Relaxed structures: In7GaSe5S3

One point defect at a time was put into In7GaSe5S3: S vacancy (site 3 of 3); Se vacancy (site 2 of 5). The perfect cell has 48 atoms. Its lattice was held, and the atoms relaxed.

In7GaSe5S3 (P3m1), relaxed in r2SCAN+rVV10:
{"group": "P3m1", "cell": {"a": 3.924, "c": 33.248}, "sites": [["Ga", "1c", "2/3", "1/3", 0.1682], ["In", "1b", "1/3", "2/3", 0.3295], ["In", "1b", "1/3", "2/3", 0.4133], ["In", "1b", "1/3", "2/3", 0.8389], ["In", "1b", "1/3", "2/3", 0.9225], ["In", "1c", "2/3", "1/3", 0.0893], ["In", "1c", "2/3", "1/3", 0.5804], ["In", "1c", "2/3", "1/3", 0.664], ["S", "1b", "1/3", "2/3", 0.0552], ["S", "1b", "1/3", "2/3", 0.1957], ["S", "1c", "2/3", "1/3", 0.4475], ["Se", "1b", "1/3", "2/3", 0.5407], ["Se", "1b", "1/3", "2/3", 0.7037], ["Se", "1c", "2/3", "1/3", 0.2898], ["Se", "1c", "2/3", "1/3", 0.7991], ["Se", "1c", "2/3", "1/3", 0.9622]]}

A neutral S vacancy (site 3 of 3) in In7GaSe5S3 (P3m1), 48-atom cell, relaxed in r2SCAN+D3(BJ):
{"group": "P31m", "cell": {"a": 6.802, "c": 33.28}, "sites": [["Ga", "1a", 0, 0, 0.1698], ["Ga", "2b", "1/3", "2/3", 0.1695], ["In", "1a", 0, 0, 0.0907], ["In", "1a", 0, 0, 0.5783], ["In", "1a", 0, 0, 0.6617], ["In", "2b", "1/3", "2/3", 0.0905], ["In", "2b", "1/3", "2/3", 0.5761], ["In", "2b", "1/3", "2/3", 0.66], ["In", "3c", 0, 0.2894, 0.4186], ["In", "3c", 0, 0.317, 0.3336], ["In", "3c", 0, 0.3331, 0.9215], ["In", "3c", 0, 0.3332, 0.8378], ["S", "2b", "1/3", "2/3", 0.4462], ["S", "3c", 0, 0.333, 0.0566], ["S", "3c", 0, 0.3343, 0.197], ["Se", "1a", 0, 0, 0.2886], ["Se", "1a", 0, 0, 0.798], ["Se", "1a", 0, 0, 0.9611], ["Se", "2b", "1/3", "2/3", 0.2969], ["Se", "2b", "1/3", "2/3", 0.7981], ["Se", "2b", "1/3", "2/3", 0.9609], ["Se", "3c", 0, 0.3292, 0.5372], ["Se", "3c", 0, 0.3359, 0.7001]]}

A neutral S vacancy (site 3 of 3) in In7GaSe5S3 (P3m1), 48-atom cell, relaxed in rVV10:
{"group": "P31m", "cell": {"a": 6.953, "c": 33.132}, "sites": [["Ga", "1a", 0, 0, 0.1711], ["Ga", "2b", "1/3", "2/3", 0.1708], ["In", "1a", 0, 0, 0.0901], ["In", "1a", 0, 0, 0.5774], ["In", "1a", 0, 0, 0.6627], ["In", "2b", "1/3", "2/3", 0.0898], ["In", "2b", "1/3", "2/3", 0.5746], ["In", "2b", "1/3", "2/3", 0.6605], ["In", "3c", 0, 0.2894, 0.4199], ["In", "3c", 0, 0.3168, 0.3327], ["In", "3c", 0, 0.3332, 0.9226], ["In", "3c", 0, 0.3333, 0.8369], ["S", "2b", "1/3", "2/3", 0.4474], ["S", "3c", 0, 0.3329, 0.0554], ["S", "3c", 0, 0.3348, 0.199], ["Se", "1a", 0, 0, 0.2865], ["Se", "1a", 0, 0, 0.7962], ["Se", "1a", 0, 0, 0.963], ["Se", "2b", "1/3", "2/3", 0.2952], ["Se", "2b", "1/3", "2/3", 0.7963], ["Se", "2b", "1/3", "2/3", 0.9629], ["Se", "3c", 0, 0.3281, 0.535], ["Se", "3c", 0, 0.3365, 0.7017]]}

A neutral S vacancy (site 3 of 3) in In7GaSe5S3 (P3m1), 48-atom cell, relaxed in r2SCAN+rVV10:
{"group": "P31m", "cell": {"a": 6.797, "c": 33.248}, "sites": [["Ga", "1a", 0, 0, 0.1699], ["Ga", "2b", "1/3", "2/3", 0.1696], ["In", "1a", 0, 0, 0.0907], ["In", "1a", 0, 0, 0.5781], ["In", "1a", 0, 0, 0.6616], ["In", "2b", "1/3", "2/3", 0.0905], ["In", "2b", "1/3", "2/3", 0.5759], ["In", "2b", "1/3", "2/3", 0.6599], ["In", "3c", 0, 0.2896, 0.4187], ["In", "3c", 0, 0.3173, 0.3337], ["In", "3c", 0, 0.3332, 0.9215], ["In", "3c", 0, 0.3332, 0.8377], ["S", "2b", "1/3", "2/3", 0.4466], ["S", "3c", 0, 0.333, 0.0564], ["S", "3c", 0, 0.3343, 0.1973], ["Se", "1a", 0, 0, 0.2886], ["Se", "1a", 0, 0, 0.7977], ["Se", "1a", 0, 0, 0.9612], ["Se", "2b", "1/3", "2/3", 0.2968], ["Se", "2b", "1/3", "2/3", 0.7978], ["Se", "2b", "1/3", "2/3", 0.9611], ["Se", "3c", 0, 0.3292, 0.5369], ["Se", "3c", 0, 0.3359, 0.7002]]}

A neutral Se vacancy (site 2 of 5) in In7GaSe5S3 (P3m1), 48-atom cell, relaxed in r2SCAN+D3(BJ):
{"group": "P31m", "cell": {"a": 6.802, "c": 33.28}, "sites": [["Ga", "1a", 0, 0, 0.1669], ["Ga", "2b", "1/3", "2/3", 0.1671], ["In", "1a", 0, 0, 0.0879], ["In", "1a", 0, 0, 0.5824], ["In", "1a", 0, 0, 0.6658], ["In", "2b", "1/3", "2/3", 0.0882], ["In", "2b", "1/3", "2/3", 0.5837], ["In", "2b", "1/3", "2/3", 0.6675], ["In", "3c", 0, 0.2819, 0.8345], ["In", "3c", 0, 0.3189, 0.9191], ["In", "3c", 0, 0.3332, 0.3303], ["In", "3c", 0, 0.3333, 0.4141], ["S", "1a", 0, 0, 0.4484], ["S", "2b", "1/3", "2/3", 0.4483], ["S", "3c", 0, 0.3331, 0.1945], ["S", "3c", 0, 0.3341, 0.0543], ["Se", "1a", 0, 0, 0.2907], ["Se", "1a", 0, 0, 0.9636], ["Se", "2b", "1/3", "2/3", 0.2908], ["Se", "2b", "1/3", "2/3", 0.8007], ["Se", "2b", "1/3", "2/3", 0.9562], ["Se", "3c", 0, 0.3302, 0.7066], ["Se", "3c", 0, 0.3352, 0.5438]]}

A neutral Se vacancy (site 2 of 5) in In7GaSe5S3 (P3m1), 48-atom cell, relaxed in rVV10:
{"group": "P31m", "cell": {"a": 6.953, "c": 33.132}, "sites": [["Ga", "1a", 0, 0, 0.1678], ["Ga", "2b", "1/3", "2/3", 0.168], ["In", "1a", 0, 0, 0.0869], ["In", "1a", 0, 0, 0.5812], ["In", "1a", 0, 0, 0.6665], ["In", "2b", "1/3", "2/3", 0.0872], ["In", "2b", "1/3", "2/3", 0.5827], ["In", "2b", "1/3", "2/3", 0.6685], ["In", "3c", 0, 0.2821, 0.8335], ["In", "3c", 0, 0.3196, 0.9203], ["In", "3c", 0, 0.3332, 0.3293], ["In", "3c", 0, 0.3332, 0.415], ["S", "1a", 0, 0, 0.4499], ["S", "2b", "1/3", "2/3", 0.4498], ["S", "3c", 0, 0.333, 0.196], ["S", "3c", 0, 0.3342, 0.0527], ["Se", "1a", 0, 0, 0.2889], ["Se", "1a", 0, 0, 0.9655], ["Se", "2b", "1/3", "2/3", 0.289], ["Se", "2b", "1/3", "2/3", 0.7987], ["Se", "2b", "1/3", "2/3", 0.9583], ["Se", "3c", 0, 0.3297, 0.7085], ["Se", "3c", 0, 0.3356, 0.5419]]}

A neutral Se vacancy (site 2 of 5) in In7GaSe5S3 (P3m1), 48-atom cell, relaxed in r2SCAN+rVV10:
{"group": "P31m", "cell": {"a": 6.797, "c": 33.248}, "sites": [["Ga", "1a", 0, 0, 0.1669], ["Ga", "2b", "1/3", "2/3", 0.1671], ["In", "1a", 0, 0, 0.0878], ["In", "1a", 0, 0, 0.5824], ["In", "1a", 0, 0, 0.6659], ["In", "2b", "1/3", "2/3", 0.0881], ["In", "2b", "1/3", "2/3", 0.5838], ["In", "2b", "1/3", "2/3", 0.6677], ["In", "3c", 0, 0.2819, 0.8343], ["In", "3c", 0, 0.3191, 0.919], ["In", "3c", 0, 0.3332, 0.3303], ["In", "3c", 0, 0.3332, 0.4143], ["S", "1a", 0, 0, 0.4487], ["S", "2b", "1/3", "2/3", 0.4486], ["S", "3c", 0, 0.333, 0.1947], ["S", "3c", 0, 0.3342, 0.0539], ["Se", "1a", 0, 0, 0.2906], ["Se", "1a", 0, 0, 0.9635], ["Se", "2b", "1/3", "2/3", 0.2907], ["Se", "2b", "1/3", "2/3", 0.8003], ["Se", "2b", "1/3", "2/3", 0.9562], ["Se", "3c", 0, 0.3301, 0.7069], ["Se", "3c", 0, 0.3353, 0.5437]]}
